Orthorhombic MgZr3 from first principles

The starting structure is a calculated one from the Open Quantum Materials Database.

Our DFT code relaxed the cell in r2SCAN, with our DFT code's soft PAW datasets, plane waves to 500 eV, Gaussian smearing of 0.1 eV. A copy was also relaxed with PBEsol (our DFT code).

Computing times, on virtual CPUs of a shared AMD EPYC server
Method | k-points | One run
r2SCAN (our DFT code) | 7×6×7 | 76 s on 1 CPU
PBEsol (our DFT code) | 7×6×7 | 45 s on 1 CPU
MS-PBEl (VASP) | 7×6×7 | not given
SCAN (VASP) | 7×6×7 | not given
HSE06 (our DFT code) | 6×5×6 | 84 s on 4 CPUs
One run is the wall time to compute the 8-atom cell from scratch, at fixed geometry with those k-points, plus any analysis of its bands, orbitals and charges, which differs between methods.

The resistivity is only the part that phonons cause in a perfect, ordered crystal, by the Boltzmann equation with harmonic phonons and no thermal expansion. In tests, half of 74 compounds measured 1.1 to 2 times r2SCAN's value, or 1.2 to 2.1 times PBEsol's, in part from their defects. A quarter measured more, carbides often several times as much, and a few about a third less than was computed. With a mean free path under about 3 nm a real metal's resistivity begins to saturate. That is left out, and may be why PBEsol puts titanium's and vanadium's about 25% high. Vanadium's is 60% high in r2SCAN, which makes its coupling too strong. The mean over directions is the inverse of the mean conductivity, and is near a polycrystal's value.

The crystal is orthorhombic (Pmmn). Its primitive cell in fractional coordinates:
a, b, c = 5.181, 6.27, 5.594 Å; α, β, γ = 90°, 90°, 90°
Mg 0.5 0.5 0.1628
Mg 0 0 0.8372
Zr 0.5 0 0.1548
Zr 0 0.5 0.8452
Zr 0.5 0.752 0.6597
Zr 0 0.748 0.3403
Zr 0.5 0.248 0.6597
Zr 0 0.252 0.3403

Property | Method and value
Formation energy (eV/atom) | r2SCAN gives 0.041, PBEsol gives 0.038
Volume per atom (Å³) | r2SCAN gives 22.72, PBEsol gives 21.83
Resistivity from phonons at 300 K (mean over directions), in μΩ cm | PBEsol gives 91
Bulk modulus (GPa) | PBEsol gives 85

It has no band gap in r2SCAN, and the states at the Fermi level are mainly Zr d. It has none in HSE06 either.

At 0 K, r2SCAN finds no imaginary vibration in a supercell of 64 atoms. In r2SCAN it is unstable against its elements.